Relaxed structures: Ge7Si5

The amount of As in Ge7Si5 was varied, by putting it in place of one Ge atom (site 6 of 7) in cells of 48 and 12 atoms. In each cell the atoms and the lattice relaxed.

As substituting for Ge (site 6 of 7) in Ge7Si5 (P3m1), 3.57% As, spin-polarized, relaxed in PBE (GPAW):
{"group": "P3m1", "cell": {"a": 7.954, "c": 19.651}, "sites": [["As", "1a", 0, 0, 0.8572], ["Ge", "1a", 0, 0, 0.31], ["Ge", "1b", "1/3", "2/3", 0.1453], ["Ge", "1b", "1/3", "2/3", 0.3539], ["Ge", "1b", "1/3", "2/3", 0.4814], ["Ge", "1b", "1/3", "2/3", 0.6844], ["Ge", "1b", "1/3", "2/3", 0.8114], ["Ge", "3d", 0.0045, 0.5023, 0.8593], ["Ge", "3d", 0.3326, 0.1663, 0.1442], ["Ge", "3d", 0.3331, 0.1665, 0.6846], ["Ge", "3d", 0.3334, 0.1667, 0.4816], ["Ge", "3d", 0.3335, 0.1667, 0.3543], ["Ge", "3d", 0.3418, 0.1709, 0.8123], ["Ge", "3d", 0.5002, 0.0003, 0.3096], ["Si", "1a", 0, 0, 0.1858], ["Si", "1a", 0, 0, 0.5227], ["Si", "1a", 0, 0, 0.6437], ["Si", "1a", 0, 0, 0.9829], ["Si", "1b", "1/3", "2/3", 0.021], ["Si", "3d", 0.0002, 0.5001, 0.5227], ["Si", "3d", 0.0003, 0.5001, 0.6436], ["Si", "3d", 0.001, 0.5005, 0.9831], ["Si", "3d", 0.3341, 0.1671, 0.0195], ["Si", "3d", 0.5003, 0.0006, 0.1854]]}

As substituting for Ge (site 6 of 7) in Ge7Si5 (P3m1), 14.3% As, relaxed in PBE (GPAW):
12
Lattice="2.0053 -3.4732 0 2.0053 3.4732 0 0 0 19.4688" pbc="T T T"
Si 0 0 0.337
Ge 0 0 2.786
Si 2.005 1.158 3.571
Ge 2.005 1.158 6.017
Ge 0 0 6.878
Ge 0 0 9.388
Si 2.005 1.158 10.183
Si 2.005 1.158 12.56
Ge 0 0 13.328
Ge 0 0 15.846
As 2.005 1.158 16.747
Si 2.005 1.158 19.171
